Tetragonal TaRhCoZn from first principles

The starting structure is a calculated one from the Alexandria database (agm005186126).

Our DFT code relaxed the cell in r2SCAN, with our DFT code's soft PAW datasets, plane waves to 500 eV, Gaussian smearing of 0.1 eV. That geometry also served for the hybrid HSE06 (our DFT code) and the hybrid HSE12+SOC (our DFT code). A copy was also relaxed with PBEsol (our DFT code).

Computing times, on virtual CPUs of a shared AMD EPYC server
Method | k-points | One run
r2SCAN (our DFT code) | 13×13×13 | 79 s on 1 CPU
r2SCAN (VASP) | 13×13×13 | not given
PBEsol (our DFT code) | 13×13×13 | 48 s on 1 CPU
r2SCAN-L (VASP) | 13×13×13 | not given
r2SCAN (our DFT code, second run) | 13×13×13 | 39 s on 1 CPU
HSE06 (our DFT code) | 12×12×12 | 57 s on 8 CPUs
HSE12+SOC (our DFT code) | 12×12×12 | 5 min on 16 CPUs
One run is the wall time to compute the 4-atom cell from scratch, at fixed geometry with those k-points, plus any analysis of its bands, orbitals and charges, which differs between methods.

The properties listed below are for a state with no moment on Co. The Fermi velocity is from interpolated bands, which at times puts it 10 to 20% too low. HSE06 tends to make a metal's bands too wide and its moments too large, so a GGA is often nearer to measurement. HSE12+SOC tends to make a metal's bands too wide and its moments too large, so a GGA is often nearer to measurement. HSE12 is a refit of the screened hybrid HSE06, with more exact exchange. The density of states is a broadened average over interpolated bands, and can be 20% or more from the value at the Fermi level itself.

Property | Method and value
Formation energy (eV/atom) | r2SCAN gives −0.363, PBEsol gives −0.393
Volume per atom (Å³) | r2SCAN gives 13.58, PBEsol gives 13.41
Bulk modulus (GPa) | PBEsol gives 235
Density of states at E_F (states/eV per atom) | r2SCAN gives 0.34, HSE06 gives 0.26, PBEsol gives 0.37, HSE12+SOC gives 0.24
Shear modulus (GPa) | PBEsol gives 87
Debye temperature from elasticity (K) | PBEsol gives 370
Highest phonon at Γ (cm⁻¹) | PBEsol gives 228
Mean Fermi velocity (10⁵ m/s) | r2SCAN gives 5.6, HSE06 gives 7.1, PBEsol gives 5.2, HSE12+SOC gives 7.5

It has no band gap in r2SCAN. It has none in HSE06 or HSE12+SOC either.

At 0 K, PBEsol finds no imaginary vibration at the zone centre.

The crystal is tetragonal (I-4m2). Its primitive cell in JSON:
{"lattice_angstrom": [[-2.009, 2.009, 3.3651], [2.009, -2.009, 3.3651], [2.009, 2.009, -3.3651]], "species": ["Co", "Zn", "Rh", "Ta"], "fractional": [[0.25, 0.75, 0.5], [0.5, 0.5, 0.0], [0.75, 0.25, 0.5], [0.0, 0.0, 0.0]]}